Relaxed structures: MgP4

In MgP4, one P atom in 24 (4-fold site) was replaced by As, Te or Pb. All runs used one cell of 30 atoms, in which the atoms and the lattice relaxed.

MgP4 (P-1), relaxed in r2SCAN (our DFT code):
{"group": "P-1", "cell": {"a": 5.104, "b": 5.175, "c": 7.56, "alpha": 81.25, "beta": 89.99, "gamma": 90.0}, "sites": [["Mg", "1a", 0, 0, 0], ["Mg", "1f", 0.5, 0, 0.5], ["P", "2i", 0.1086, 0.6026, 0.5994], ["P", "2i", 0.2061, 0.2535, 0.2463], ["P", "2i", 0.2939, 0.2535, 0.7464], ["P", "2i", 0.3914, 0.6025, 0.0994]]}

MgP4 (P-1), relaxed in PBEsol (our DFT code):
{"group": "P-1", "cell": {"a": 5.057, "b": 5.131, "c": 7.529, "alpha": 81.37, "beta": 89.99, "gamma": 89.99}, "sites": [["Mg", "1a", 0, 0, 0], ["Mg", "1f", 0.5, 0, 0.5], ["P", "2i", 0.1105, 0.6055, 0.5984], ["P", "2i", 0.2079, 0.251, 0.2455], ["P", "2i", 0.2921, 0.2511, 0.7456], ["P", "2i", 0.3895, 0.6055, 0.0984]]}

MgP4 (P-1), relaxed in SG4 (VASP):
{"group": "P-1", "cell": {"a": 5.028, "b": 5.108, "c": 7.49, "alpha": 81.41, "beta": 89.99, "gamma": 90.0}, "sites": [["Mg", "1a", 0, 0, 0], ["Mg", "1f", 0.5, 0, 0.5], ["P", "2i", 0.1112, 0.6066, 0.5979], ["P", "2i", 0.2084, 0.2512, 0.2451], ["P", "2i", 0.2916, 0.2513, 0.7451], ["P", "2i", 0.3888, 0.6066, 0.0979]]}

MgP4 (P-1), relaxed in HSE06 (our DFT code):
{"group": "P-1", "cell": {"a": 5.087, "b": 5.167, "c": 7.539, "alpha": 98.49, "beta": 90.01, "gamma": 90.01}, "sites": [["Mg", "1a", 0, 0, 0], ["Mg", "1f", 0.5, 0, 0.5], ["P", "2i", 0.1081, 0.6025, 0.4007], ["P", "2i", 0.208, 0.254, 0.7537], ["P", "2i", 0.292, 0.2542, 0.2538], ["P", "2i", 0.3919, 0.6024, 0.9006]]}

As substituting for P (4-fold site) in MgP4 (P-1), 1 in 24, relaxed in r2SCAN (our DFT code):
30
Lattice="5.1864 -5.1174 -0.0082 -4.0388 -0.007 -7.4894 6.3327 5.1091 -7.4908" pbc="T T T"
P 5.883 1.04 -13.134
P 3.324 3.603 -13.083
P 4.958 -0.568 -11.986
Mg 6.876 2.515 -11.185
Mg 1.728 2.562 -11.243
P 3.669 0.54 -10.494
P 8.854 0.544 -10.495
P 2.739 -1.068 -9.35
P 0.123 1.525 -9.409
P 5.296 1.476 -9.374
P 7.935 -1.067 -9.343
P -0.799 -2.012 -8.244
P 4.377 -2.009 -8.241
P 4.386 3.103 -8.236
Mg 1.144 0.037 -7.542
Mg 6.338 -0.014 -7.484
P 3.108 -3.175 -6.792
P 3.104 1.996 -6.743
P 8.288 2.002 -6.746
P -0.444 1.04 -5.652
As 2.097 -1.503 -5.594
P 7.363 -1.518 -5.594
P 4.751 1.065 -5.642
P -1.375 -0.562 -4.489
P 3.848 -0.532 -4.465
Mg 5.759 -2.568 -3.755
P 2.531 0.557 -2.998
P 4.16 -3.617 -1.909
P 1.604 -1.054 -1.848
Mg 0.003 -0.005 -0.006

As substituting for P (4-fold site) in MgP4 (P-1), 1 in 24, relaxed in PBEsol (our DFT code):
30
Lattice="5.1441 -5.0755 -0.0026 -4.0088 -0.0018 -7.4634 6.2705 5.0646 -7.4602" pbc="T T T"
P 5.839 1.045 -13.089
P 3.274 3.586 -13.03
P 4.927 -0.568 -11.932
Mg 1.709 2.545 -11.201
Mg 6.803 2.493 -11.135
P 3.61 0.543 -10.464
P 8.753 0.548 -10.458
P 0.127 1.513 -9.381
P 2.695 -1.067 -9.307
P 7.849 -1.067 -9.292
P 5.251 1.448 -9.336
P -0.778 -1.98 -8.203
P 4.348 -1.98 -8.197
P 4.356 3.084 -8.193
Mg 1.13 0.044 -7.519
Mg 6.27 5.056 -7.467
Mg 6.279 -0.016 -7.448
P 3.063 -3.157 -6.771
P 3.057 1.972 -6.718
P 8.197 1.974 -6.724
As 2.06 -1.477 -5.566
P 7.283 -1.496 -5.559
P -0.43 1.042 -5.641
P 4.72 1.064 -5.623
P -1.348 -0.561 -4.465
P 3.83 -0.536 -4.436
Mg 5.708 -2.551 -3.736
P 2.49 0.563 -2.994
P 4.137 -3.598 -1.901
P 1.58 -1.053 -1.832

Te substituting for P (4-fold site) in MgP4 (P-1), 1 in 24, relaxed in r2SCAN (our DFT code):
30
Lattice="5.2157 -5.1207 0.0104 -4.0843 -0.0026 -7.5297 6.3429 5.114 -7.5014" pbc="T T T"
P 5.889 1.04 -13.147
P 3.314 3.617 -13.137
P 4.939 -0.571 -12.012
Mg 1.711 2.601 -11.296
Mg 6.775 2.46 -11.099
P 3.632 0.527 -10.521
P 8.88 0.554 -10.5
P 0.089 1.592 -9.488
P 2.697 -1.081 -9.376
P 7.944 -1.06 -9.352
P 5.248 1.432 -9.34
P -0.809 -1.995 -8.282
P 4.374 -1.982 -8.253
P 4.352 3.097 -8.245
Mg 1.094 0.14 -7.696
Mg 6.374 -0.004 -7.462
Mg 6.314 5.056 -7.527
P 3.172 -3.292 -6.893
P 3.07 1.997 -6.75
P 8.345 2.012 -6.744
P -0.423 1.042 -5.667
Te 1.976 -1.5 -5.65
P 7.368 -1.519 -5.581
P 4.779 1.106 -5.644
P -1.393 -0.56 -4.511
P 4.01 -0.455 -4.372
Mg 5.813 -2.597 -3.734
P 2.541 0.571 -3.009
P 4.192 -3.628 -1.893
P 1.623 -1.067 -1.874

Te substituting for P (4-fold site) in MgP4 (P-1), 1 in 24, relaxed in PBEsol (our DFT code):
30
Lattice="5.1686 -5.068 0.0158 -4.0539 -0.0012 -7.5039 6.2755 5.0589 -7.4656" pbc="T T T"
P 5.844 1.045 -13.091
P 3.257 3.592 -13.084
P 4.903 -0.571 -11.949
Mg 1.696 2.574 -11.257
Mg 6.697 2.428 -11.036
P 3.57 0.534 -10.486
P 8.772 0.556 -10.458
P 0.085 1.58 -9.468
P 2.642 -1.078 -9.334
P 7.84 -1.063 -9.308
P 5.194 1.397 -9.287
P -0.791 -1.963 -8.242
P 4.338 -1.943 -8.213
P 4.313 3.074 -8.2
Mg 1.074 0.148 -7.667
Mg 6.232 4.993 -7.49
Mg 6.319 -0.007 -7.427
P 3.129 -3.281 -6.88
P 3.023 1.968 -6.718
P 8.249 1.979 -6.717
P -0.407 1.035 -5.652
Te 1.967 -1.474 -5.608
P 4.747 1.103 -5.631
P 7.282 -1.49 -5.54
P -1.368 -0.568 -4.483
P 3.97 -0.459 -4.35
Mg 5.751 -2.575 -3.715
P 2.486 0.574 -3.001
P 4.168 -3.601 -1.884
P 1.59 -1.066 -1.853

Te substituting for P (4-fold site) in MgP4 (P-1), 1 in 24, relaxed in SG4 (VASP):
30
Lattice="5.1453 -5.0338 0.0195 -4.0405 -0.0006 -7.4704 6.2411 5.0241 -7.4253" pbc="T T T"
P 5.81 1.042 -13.027
P 3.237 3.572 -13.016
P 4.879 -0.571 -11.883
Mg 1.684 2.554 -11.205
Mg 6.652 2.413 -10.976
P 3.54 0.532 -10.437
P 8.721 0.556 -10.405
P 0.076 1.574 -9.43
P 2.62 -1.075 -9.282
P 7.796 -1.059 -9.255
P 5.16 1.38 -9.237
P -0.785 -1.944 -8.199
P 4.315 -1.923 -8.165
P 4.288 3.055 -8.153
Mg 1.061 0.153 -7.632
Mg 6.287 -0.01 -7.385
Mg 6.197 4.957 -7.45
P 3.106 -3.268 -6.852
P 2.997 1.95 -6.686
P 8.205 1.962 -6.684
Te 1.955 -1.46 -5.577
P -0.407 1.032 -5.628
P 4.72 1.098 -5.606
P 7.246 -1.478 -5.501
P -1.357 -0.567 -4.458
P 3.954 -0.459 -4.321
Mg 5.721 -2.559 -3.692
P 2.466 0.573 -2.989
P 4.15 -3.58 -1.875
P 1.583 -1.062 -1.839

Te substituting for P (4-fold site) in MgP4 (P-1), 1 in 24, relaxed in HSE06 (our DFT code):
30
Lattice="5.2055 -5.0989 0.0226 -4.0957 -0.0044 -7.52 6.3139 5.0932 -7.4652" pbc="T T T"
P 4.219 2.003 -14.228
P 5.843 1.047 -13.099
P 3.28 3.611 -13.094
P 4.901 -0.565 -11.966
Mg 1.684 2.588 -11.261
Mg 6.733 2.452 -11.051
P 3.597 0.525 -10.485
P 8.841 0.55 -10.452
P 0.062 1.578 -9.464
P 2.666 -1.085 -9.346
P 7.909 -1.064 -9.308
P 5.21 1.416 -9.302
P -0.825 -1.991 -8.263
P 4.343 -1.973 -8.224
P 4.322 3.081 -8.209
Mg 1.065 0.132 -7.676
Mg 6.282 5.035 -7.489
Mg 6.344 -0.005 -7.428
P 3.146 -3.276 -6.865
P 3.049 1.989 -6.72
P -0.436 1.044 -5.655
Te 1.979 -1.483 -5.624
P 4.754 1.11 -5.619
P 7.345 -1.501 -5.546
P -1.4 -0.557 -4.503
P 3.987 -0.457 -4.351
Mg 5.795 -2.589 -3.711
P 2.526 0.566 -2.996
P 4.179 -3.622 -1.879
P 1.62 -1.072 -1.862

Pb substituting for P (4-fold site) in MgP4 (P-1), 1 in 24, spin-polarized, relaxed in r2SCAN (our DFT code):
30
Lattice="5.2372 -5.1601 -0.0237 -4.069 -0.0205 -7.5402 6.3817 5.1157 -7.5334" pbc="T T T"
P 5.939 1.009 -13.218
P 3.379 3.598 -13.195
P 5.009 -0.605 -12.07
Mg 1.762 2.603 -11.35
Mg 6.738 2.455 -11.104
P 3.679 0.476 -10.564
P 8.928 0.508 -10.576
P 0.128 1.633 -9.538
P 2.755 -1.128 -9.401
P 8.014 -1.109 -9.41
P 5.268 1.389 -9.359
P -0.792 -2.056 -8.333
P 4.413 -2.051 -8.277
P 4.4 3.083 -8.274
Mg 1.119 0.155 -7.759
Mg 6.393 -0.07 -7.491
P 3.199 -3.375 -6.977
P 3.144 1.98 -6.755
P 8.378 1.996 -6.793
P -0.415 1.006 -5.709
P 4.838 1.088 -5.656
P 7.449 -1.574 -5.623
Pb 1.954 -1.53 -5.614
P -1.387 -0.567 -4.528
P 4.041 -0.489 -4.391
Mg 5.821 -2.617 -3.785
P 2.615 0.571 -3.032
P 4.191 -3.667 -1.942
P 1.664 -1.071 -1.906
Mg 0.036 -0.025 -0.045

Pb substituting for P (4-fold site) in MgP4 (P-1), 1 in 24, spin-polarized, relaxed in PBEsol (our DFT code):
30
Lattice="5.1687 -5.0844 -0.0256 -4.0223 -0.0297 -7.521 6.3329 5.0729 -7.521" pbc="T T T"
P 5.902 1.026 -13.199
P 3.339 3.585 -13.171
P 4.979 -0.593 -12.044
Mg 1.773 2.576 -11.329
Mg 6.671 2.445 -11.062
P 3.628 0.491 -10.56
P 8.824 0.551 -10.568
P 0.157 1.617 -9.532
P 2.718 -1.117 -9.384
P 7.913 -1.07 -9.392
P 5.22 1.365 -9.334
P -0.772 -2.011 -8.301
P 4.395 -1.989 -8.255
P 4.373 3.07 -8.249
Mg 1.116 0.127 -7.752
Mg 6.34 -0.048 -7.472
P 3.168 -3.329 -6.987
P 3.1 1.95 -6.755
P 8.284 1.993 -6.798
P -0.378 0.991 -5.696
P 4.806 1.102 -5.655
Pb 1.921 -1.536 -5.562
P 7.352 -1.53 -5.604
P -1.366 -0.575 -4.507
P 4.022 -0.476 -4.378
Mg 5.767 -2.583 -3.776
P 2.575 0.586 -3.036
P 4.151 -3.612 -1.946
P 1.626 -1.042 -1.89
Mg 0.011 -0.024 -0.047
